Relaxed structures: HfN

In HfN, every Hf atom was replaced by Ti, Zr, Nb or Ta. Each began in the structure of HfN, and the atoms and the lattice relaxed within its symmetry.

ZrN (F-43m), relaxed in PBEsol (VASP):
{"group": "F-43m", "cell": {"a": 4.927}, "sites": [["N", "4d", 0.25, 0.25, 0.75], ["Zr", "4a", 0, 0, 0]]}

NbN (F-43m), held on the lattice of HfN, relaxed in PBEsol (VASP):
{"group": "F-43m", "cell": {"a": 4.86}, "sites": [["N", "4d", 0.25, 0.25, 0.75], ["Nb", "4a", 0, 0, 0]]}
